Ag2ZnAsSeS3 (Cc)

Ag2ZnAsSeS3 was modelled from Ag2ZnAsS4 (I-4) by replacing 25% of the S by Se in an ordered pattern, then rearranging the Zn and Ag atoms into a pattern of space group Cc.

VASP relaxed the cell in r2SCAN, with PBE PAW potentials (S, Zn, As, Se, Ag), a 450 eV cutoff, Gaussian smearing of 0.1 eV. A copy was also relaxed with PBEsol (VASP) and the machine-learned potential PET-OMAD-S.

Computing times, on virtual CPUs of a shared Intel Xeon server
Method | k-points | One run
r2SCAN (VASP) | 5×5×4 | not given
r2SCAN (GPAW) | 5×5×4 | 11 min on 8 CPUs
PBEsol (VASP) | 5×5×4 | not given
MGGAC (VASP) | 5×5×4 | not given
HSE06 (VASP) | 3×3×3 | not given
PET-OMAD-S | n/a | under 1 s on 1 CPU
One run is the wall time to compute the 16-atom cell from scratch, at fixed geometry with those k-points, plus any analysis of its bands, orbitals and charges, which differs between methods.

The formation energy's elemental references include the S8 molecule. The density of states is a broadened average over interpolated bands, and can be 20% or more from the value at the Fermi level itself.

data_Ag2ZnAsSeS3
_symmetry_space_group_name_H-M 'Cc'
_symmetry_Int_Tables_number 9
_cell_length_a 11.094
_cell_length_b 8.481
_cell_length_c 7.865
_cell_angle_alpha 90
_cell_angle_beta 90.19
_cell_angle_gamma 90
loop_
_atom_site_label
_atom_site_fract_x
_atom_site_fract_y
_atom_site_fract_z
Se1 0.1097 0.7493 0.0159
S1 0.3428 0.5117 0.2558
S2 0.3844 0.0001 0.748
S3 0.1145 0.7326 0.4905
Zn1 0.4964 0.0021 0.4981
Ag1 0.4886 0.5217 0.0076
As1 0.2428 0.736 0.2622
Ag2 0.2548 0.234 0.2478

Formation energy (eV/atom): r2SCAN gives −0.252, PBEsol gives −0.174, PET-OMAD-S gives −0.176
Volume per atom (Å³): r2SCAN gives 23.13, PBEsol gives 22.44, PET-OMAD-S gives 22.37
Density of states within 0.4 eV of E_F (states/eV per atom): r2SCAN gives 0.32, PBEsol gives 0.34

It has no band gap in r2SCAN.

At 0 K, PET-OMAD-S finds it unstable against strain. In r2SCAN another ordering, of space group Cm, lies 22 meV/atom lower.